Orthorhombic Ta3NbW2Ag2 from first principles

This crystal was modelled from Ta3NbW2Ru2 (Pmm2; itself made from TaRu by substitution) by replacing Ru by Ag.

How was it computed?
The geometry is from r2SCAN (our DFT code, 500 eV cutoff) under symmetry constraints. Values from PBEsol (our DFT code) follow a separate relaxation.

Computing times, on virtual CPUs of a shared AMD EPYC server
Method | k-points | One run
r2SCAN (our DFT code) | 12×6×6 | 2.4 min on 1 CPU
PBEsol (our DFT code) | 12×6×6 | 89 s on 1 CPU
OFR2 (VASP) | 12×6×6 | not given
r2SCAN+rVV10 (VASP) | 12×6×6 | not given
HSE06 (our DFT code) | 10×5×5 | 1.6 min on 6 CPUs
HISS+SOC (our DFT code) | 10×5×5 | 5.1 min on 16 CPUs
One run is the wall time to compute the 8-atom cell from scratch, at fixed geometry with those k-points, plus any analysis of its bands, orbitals and charges, which differs between methods.

The resistivity is only the part that phonons cause in a perfect, ordered crystal, by the Boltzmann equation with harmonic phonons and no thermal expansion. In tests, half of 74 compounds measured 1.1 to 2 times r2SCAN's value, or 1.2 to 2.1 times PBEsol's, in part from their defects. A quarter measured more, carbides often several times as much, and a few about a third less than was computed. Spin-orbit coupling is left out, and can matter with Ta or W: in tests with Ta, W, Re, Ir and Pt, leaving it out put the resistivity 4 to 36% low. The mean over directions is the inverse of the mean conductivity, and is near a polycrystal's value.

Where are the atoms?
Orthorhombic, Pmm2 (No. 25), with a = 3.286 Å, b = 6.578 Å, c = 6.408 Å
Nb 1c (1/2, 0, 0.732)
Ag 2g (0, 0.254, 0.001)
Ta 1c (1/2, 0, 0.266), 1d (1/2, 1/2, 0.269), 1d (1/2, 1/2, 0.732)
W 2g (0, 0.250, 0.499)

What does the calculation predict?
Method | Formation energy (eV/atom) | Volume per atom (Å³) | Resistivity from phonons at 300 K (mean over directions), in μΩ cm | Bulk modulus (GPa)
r2SCAN | 0.209 | 17.31 | 36.3 | n/a
PBEsol | 0.174 | 16.97 | 33.4 | 202

It has no band gap in r2SCAN. It has none in HSE06 or HISS+SOC either.

What is known of its stability?
At 0 K, r2SCAN finds no imaginary vibration in a supercell of 128 atoms. In r2SCAN it is unstable against its elements.